Relaxed structures: AlB3N4

In AlB3N4, every Al atom was replaced by Sc, In or Sb. Each began in the structure of AlB3N4, and the atoms and the lattice relaxed within its symmetry.

ScB3N4 (P-6m2), held on the lattice of AlB3N4, relaxed in rev-vdW-DF2 (VASP):
{"group": "P-6m2", "cell": {"a": 2.71, "c": 13.492}, "sites": [["B", "1b", 0, 0, 0.5], ["B", "2g", 0, 0, 0.265], ["N", "1c", "1/3", "2/3", 0], ["N", "1d", "1/3", "2/3", 0.5], ["N", "2i", "2/3", "1/3", 0.2643], ["Sc", "1a", 0, 0, 0]]}
